Crystal record: TlMnFeF6 (C2/c)

The starting structure is that of TlNiCrF6 (Imma), with Ni replaced by Mn, and Cr replaced by Fe.

Method
VASP relaxed the atoms and the lattice in PBE+U, with PBE PAW potentials (F, Mn_pv, Fe_pv, Tl_d), a 520 eV cutoff, Gaussian smearing of 0.05 eV, U = 3.9 eV on Mn d, U = 5.3 eV on Fe d and 4×4×4 k-points along the computed cell's own vectors. r2SCAN was run once at that geometry, with no U, from the same starting spins. The spins are collinear and spin–orbit coupling is left out, so no moment has an orbital part. An atom's moment is the part within a sphere round it, so the atoms' moments needn't add up to the cell's. In a test, such moments on V to Ni lay typically 0.2 to 0.4 μB from measured ordered moments. In a test, a search of spin orders like the one below ended with antiparallel spins for three in four known antiferromagnets, and with parallel ones for seven in eight ferromagnets.

Computing times, on virtual CPUs of a shared server
Method | k-points | Work | Runs | Total CPU time
PBE+U (VASP) | 4×4×4 | 1 cell of 18 atoms, relaxed | 6 | 4.1 h
r2SCAN (VASP) | 4×4×4 | 1 cell of 18 atoms, fixed geometry | 1 | 2.7 h
A total includes any relaxation, mostly from another method's geometry, and further runs for band edges, spin states, other properties or references, whose cells and meshes can differ.

A machine-learned potential finds that the relaxed structure, once disturbed, distorts and gains about 9 meV per atom or more. The relaxed crystal lies within 0.1 Å of the higher symmetry Imma. In a test of crystals so near a higher symmetry, about one in twenty had stopped over 1 meV per atom short of its minimum. The PBE+U formation energy is against the pure elements, each relaxed by the same method but with no U on Mn or Fe. It includes the fitted corrections of Wang et al. (2021) that the Materials Project uses: −0.462 eV for each F, −1.668 eV for each Mn and −2.256 eV for each Fe. In a test on known compounds, such values lay typically 0.05 eV per atom from measured enthalpies, and over 0.18 in one case of ten. It doesn't show whether the crystal is stable against other compounds.

Structure
The crystal is monoclinic (C2/c). Its 18-atom cell in JSON:
{"lattice_angstrom": [[-3.7495, 3.7923, 5.3817], [3.7495, -3.7923, 5.3817], [3.7645, 3.8071, -5.3817]], "species": ["F", "F", "F", "F", "F", "F", "F", "F", "F", "F", "F", "F", "Mn", "Mn", "Fe", "Fe", "Tl", "Tl"], "fractional": [[0.8002, 0.0502, 0.75], [0.4098, 0.6598, 0.75], [0.8379, 0.6911, 0.7681], [0.423, 0.0698, 0.7319], [0.8309, 0.0589, 0.1369], [0.422, 0.694, 0.3631], [0.1998, 0.9498, 0.25], [0.5902, 0.3402, 0.25], [0.1621, 0.3089, 0.2319], [0.577, 0.9302, 0.2681], [0.1691, 0.9411, 0.8631], [0.578, 0.306, 0.6369], [0.5, 0.0, 0.0], [0.5, 0.5, 0.5], [0.5, 0.0, 0.5], [0.0, 0.0, 0.0], [0.8364, 0.5864, 0.25], [0.1636, 0.4136, 0.75]]}

Spin moments in μB, in the same order of atoms:
PBE+U: 0.00 0.00 −0.09 0.09 −0.06 0.06 0.00 0.00 −0.09 0.09 −0.06 0.06 4.66 −4.66 4.41 −4.41 0.00 0.00
r2SCAN: 0.00 0.00 −0.12 0.12 −0.08 0.08 0.00 0.00 −0.12 0.12 −0.08 0.08 4.57 −4.57 4.24 −4.24 0.00 0.00

Results
Property | Method and value
Net spin moment of the 18-atom cell | PBE+U gives 0.00 μB, r2SCAN gives 0.00 μB
Formation energy | PBE+U gives −2.656 eV/atom
Volume | PBE+U gives 17.07 Å³ per atom

In PBE+U the state given has antiparallel spins that cancel, and a gap at the computed k-points. Its spins started with sizes of 5 μB on Mn and 5 μB on Fe. The crystal was first relaxed from a start with parallel spins, and two other patterns of signs were then tried at that geometry. The lower lay 45 meV per atom of Fe or Mn below the first state, so it was relaxed in its turn and is the one given. The first had parallel spins, with a net moment of 20.00 μB for this cell. An order that wasn't tried may lie lower. The relaxation kept the symmetry of the atoms and their starting spins. Any distortions of under 0.02 Å were then averaged out. The crystal started in the space group Imma and ended in C2/c. That change may belong to this one state at 0 K, and need not be seen in a sample.